Relaxed structures: Pb2SSe

Films of Pb2SSe with (11-20) faces were cut to different thicknesses. Each has the bulk's composition, and bare surfaces. Indices refer to the conventional cell of the ordered crystal (R-3m). On the cubic axes of the simpler crystal in which S and Se aren't told apart, (11-20) is of the type {110}. The in-plane lattice was held at the bulk's, and all atoms relaxed.

The (11-20) surface of Pb2SSe (R-3m), 6.4 Å film, relaxed in PBE (GPAW):
12
Lattice="7.4758 0.0009 0 -2.4922 7.0472 0 0 0 17.2883" pbc="T T F"
Se -1.246 3.524 6.5
Pb 1.438 1.715 6.63
Pb 3.546 5.333 6.63
S 3.738 0 6.686
Se 0 0 8.644
Pb 5.026 1.857 8.644
S 2.492 3.524 8.644
Pb -0.042 5.191 8.644
S 3.738 0 10.603
Pb 1.438 1.715 10.658
Pb 3.546 5.333 10.658
Se -1.246 3.524 10.788
